Relaxed structures: Rb2AuH5

Biaxial strain was applied to Rb2AuH5 in the (001) plane. Positive strain is tensile. Indices refer to the conventional cell of the ordered crystal (I4mm). The atoms and the rest of the lattice relaxed, so that the only stress is the imposed one.

Rb2AuH5 (I4mm), relaxed in HSE06 (our DFT code):
{"group": "I4mm", "cell": {"a": 5.998, "c": 9.006}, "sites": [["Au", "2a", 0, 0, 0.2394], ["H", "2a", 0, 0, 0.0249], ["H", "8c", 0.1919, 0.1919, 0.2567], ["Rb", "4b", 0, 0.5, 0.4991]]}

Rb2AuH5 (I4mm), relaxed in PBEsol+D3(BJ) (GPAW):
{"group": "I4mm", "cell": {"a": 5.749, "c": 8.648}, "sites": [["Au", "2a", 0, 0, 0.2387], ["H", "2a", 0, 0, 0.0191], ["H", "8c", 0.202, 0.202, 0.2573], ["Rb", "4b", 0, 0.5, 0.0012]]}

Rb2AuH5 (I4mm), relaxed in HISS+SOC (our DFT code):
{"group": "I4mm", "cell": {"a": 5.965, "c": 8.931}, "sites": [["Au", "2a", 0, 0, 0.2391], ["H", "2a", 0, 0, 0.0257], ["H", "8c", 0.1917, 0.1917, 0.2567], ["Rb", "4b", 0, 0.5, 0.4989]]}

Rb2AuH5 (I4mm), relaxed in WC (SIESTA):
{"group": "I4mm", "cell": {"a": 5.88, "c": 8.826}, "sites": [["Au", "2a", 0, 0, 0.2382], ["H", "2a", 0, 0, 0.0217], ["H", "8c", 0.1969, 0.1969, 0.2573], ["Rb", "4b", 0, 0.5, 0.0001]]}

Rb2AuH5 (I4mm), +1.2% biaxial strain in the (001) plane, relaxed in HSE06 (our DFT code):
{"group": "I4mm", "cell": {"a": 6.07, "c": 8.918}, "sites": [["Au", "2a", 0, 0, 0.2393], ["H", "2a", 0, 0, 0.0228], ["H", "8c", 0.1896, 0.1896, 0.257], ["Rb", "4b", 0, 0.5, 0.4996]]}

Rb2AuH5 (I4mm), +1.2% biaxial strain in the (001) plane, relaxed in PBEsol (our DFT code):
{"group": "I4mm", "cell": {"a": 5.978, "c": 8.747}, "sites": [["Au", "2a", 0, 0, 0.2378], ["H", "2a", 0, 0, 0.0223], ["H", "8c", 0.1933, 0.1933, 0.2569], ["Rb", "4b", 0, 0.5, 0.0008]]}

Rb2AuH5 (I4mm), +1.2% biaxial strain in the (001) plane, relaxed in r2SCAN (our DFT code):
{"group": "I4mm", "cell": {"a": 6.025, "c": 8.837}, "sites": [["Au", "2a", 0, 0, 0.2396], ["H", "2a", 0, 0, 0.0222], ["H", "8c", 0.1912, 0.1912, 0.2566], ["Rb", "4b", 0, 0.5, 0.0005]]}

Rb2AuH5 (I4mm), +1.2% biaxial strain in the (001) plane, relaxed in HISS+SOC (our DFT code):
{"group": "I4mm", "cell": {"a": 6.037, "c": 8.842}, "sites": [["Au", "2a", 0, 0, 0.2389], ["H", "2a", 0, 0, 0.0236], ["H", "8c", 0.1894, 0.1894, 0.257], ["Rb", "4b", 0, 0.5, 0.4994]]}

Rb2AuH5 (I4mm), +1.2% biaxial strain in the (001) plane, relaxed in WC (SIESTA):
{"group": "I4mm", "cell": {"a": 5.951, "c": 8.737}, "sites": [["Au", "2a", 0, 0, 0.2377], ["H", "2a", 0, 0, 0.0193], ["H", "8c", 0.1946, 0.1946, 0.2577], ["Rb", "4b", 0, 0.5, 0.0009]]}

Rb2AuH5 (I4mm), +2.4% biaxial strain in the (001) plane, relaxed in HSE06 (our DFT code):
{"group": "I4mm", "cell": {"a": 6.142, "c": 8.833}, "sites": [["Au", "2a", 0, 0, 0.2391], ["H", "2a", 0, 0, 0.0209], ["H", "8c", 0.1874, 0.1874, 0.2574], ["Rb", "4b", 0, 0.5, 0]]}

Rb2AuH5 (I4mm), +2.4% biaxial strain in the (001) plane, relaxed in PBEsol (our DFT code):
{"group": "I4mm", "cell": {"a": 6.049, "c": 8.657}, "sites": [["Au", "2a", 0, 0, 0.2376], ["H", "2a", 0, 0, 0.02], ["H", "8c", 0.1911, 0.1911, 0.2573], ["Rb", "4b", 0, 0.5, 0.0013]]}

Rb2AuH5 (I4mm), +2.4% biaxial strain in the (001) plane, relaxed in r2SCAN (our DFT code):
{"group": "I4mm", "cell": {"a": 6.097, "c": 8.743}, "sites": [["Au", "2a", 0, 0, 0.2394], ["H", "2a", 0, 0, 0.0199], ["H", "8c", 0.189, 0.189, 0.257], ["Rb", "4b", 0, 0.5, 0.0011]]}

Rb2AuH5 (I4mm), +2.4% biaxial strain in the (001) plane, relaxed in HISS+SOC (our DFT code):
{"group": "I4mm", "cell": {"a": 6.109, "c": 8.755}, "sites": [["Au", "2a", 0, 0, 0.2387], ["H", "2a", 0, 0, 0.0215], ["H", "8c", 0.1872, 0.1872, 0.2573], ["Rb", "4b", 0, 0.5, 0.4999]]}

Rb2AuH5 (I4mm), +2.4% biaxial strain in the (001) plane, relaxed in WC (SIESTA):
{"group": "I4mm", "cell": {"a": 6.022, "c": 8.642}, "sites": [["Au", "2a", 0, 0, 0.2374], ["H", "2a", 0, 0, 0.0168], ["H", "8c", 0.1923, 0.1923, 0.2581], ["Rb", "4b", 0, 0.5, 0.0015]]}

Rb2AuH5 (I4mm), +3.6% biaxial strain in the (001) plane, relaxed in HSE06 (our DFT code):
{"group": "I4mm", "cell": {"a": 6.214, "c": 8.75}, "sites": [["Au", "2a", 0, 0, 0.2389], ["H", "2a", 0, 0, 0.0189], ["H", "8c", 0.1853, 0.1853, 0.2577], ["Rb", "4b", 0, 0.5, 0.0005]]}

Rb2AuH5 (I4mm), +3.6% biaxial strain in the (001) plane, relaxed in PBEsol (our DFT code):
{"group": "I4mm", "cell": {"a": 6.12, "c": 8.568}, "sites": [["Au", "2a", 0, 0, 0.2373], ["H", "2a", 0, 0, 0.0178], ["H", "8c", 0.1889, 0.1889, 0.2576], ["Rb", "4b", 0, 0.5, 0.0019]]}

Rb2AuH5 (I4mm), +3.6% biaxial strain in the (001) plane, relaxed in r2SCAN (our DFT code):
{"group": "I4mm", "cell": {"a": 6.168, "c": 8.65}, "sites": [["Au", "2a", 0, 0, 0.2392], ["H", "2a", 0, 0, 0.0177], ["H", "8c", 0.1868, 0.1868, 0.2573], ["Rb", "4b", 0, 0.5, 0.0016]]}

Rb2AuH5 (I4mm), +3.6% biaxial strain in the (001) plane, relaxed in PBEsol+D3(BJ) (GPAW):
{"group": "I4mm", "cell": {"a": 5.957, "c": 8.327}, "sites": [["Au", "2a", 0, 0, 0.2379], ["H", "2a", 0, 0, 0.0106], ["H", "8c", 0.195, 0.195, 0.2586], ["Rb", "4b", 0, 0.5, 0.0033]]}

Rb2AuH5 (I4mm), +3.6% biaxial strain in the (001) plane, relaxed in HISS+SOC (our DFT code):
{"group": "I4mm", "cell": {"a": 6.18, "c": 8.672}, "sites": [["Au", "2a", 0, 0, 0.2386], ["H", "2a", 0, 0, 0.0195], ["H", "8c", 0.1851, 0.1851, 0.2577], ["Rb", "4b", 0, 0.5, 0.0004]]}

Rb2AuH5 (I4mm), +3.6% biaxial strain in the (001) plane, relaxed in WC (SIESTA):
{"group": "I4mm", "cell": {"a": 6.092, "c": 8.547}, "sites": [["Au", "2a", 0, 0, 0.237], ["H", "2a", 0, 0, 0.0141], ["H", "8c", 0.1901, 0.1901, 0.2585], ["Rb", "4b", 0, 0.5, 0.0022]]}

Rb2AuH5 (I4mm), +3.6% biaxial strain in the (001) plane, other dimensions held, relaxed in HSE06 (our DFT code):
{"group": "I4mm", "cell": {"a": 6.214, "c": 9.006}, "sites": [["Au", "2a", 0, 0, 0.2388], ["H", "2a", 0, 0, 0.0247], ["H", "8c", 0.1854, 0.1854, 0.257], ["Rb", "4b", 0, 0.5, 0.4989]]}

Rb2AuH5 (I4mm), +3.6% biaxial strain in the (001) plane, other dimensions held, relaxed in PBEsol (our DFT code):
{"group": "I4mm", "cell": {"a": 6.12, "c": 8.84}, "sites": [["Au", "2a", 0, 0, 0.2371], ["H", "2a", 0, 0, 0.0243], ["H", "8c", 0.1889, 0.1889, 0.2569], ["Rb", "4b", 0, 0.5, 0.0003]]}

Rb2AuH5 (I4mm), +3.6% biaxial strain in the (001) plane, other dimensions held, relaxed in r2SCAN (our DFT code):
{"group": "I4mm", "cell": {"a": 6.168, "c": 8.932}, "sites": [["Au", "2a", 0, 0, 0.239], ["H", "2a", 0, 0, 0.0243], ["H", "8c", 0.1869, 0.1869, 0.2565], ["Rb", "4b", 0, 0.5, 0.0001]]}

Rb2AuH5 (I4mm), +3.6% biaxial strain in the (001) plane, other dimensions held, relaxed in HISS+SOC (our DFT code):
{"group": "I4mm", "cell": {"a": 6.18, "c": 8.931}, "sites": [["Au", "2a", 0, 0, 0.2384], ["H", "2a", 0, 0, 0.0254], ["H", "8c", 0.1851, 0.1851, 0.257], ["Rb", "4b", 0, 0.5, 0.4988]]}

Rb2AuH5 (I4mm), +3.6% biaxial strain in the (001) plane, other dimensions held, relaxed in WC (SIESTA):
{"group": "I4mm", "cell": {"a": 6.092, "c": 8.827}, "sites": [["Au", "2a", 0, 0, 0.2371], ["H", "2a", 0, 0, 0.0212], ["H", "8c", 0.1901, 0.1901, 0.2577], ["Rb", "4b", 0, 0.5, 0.0001]]}
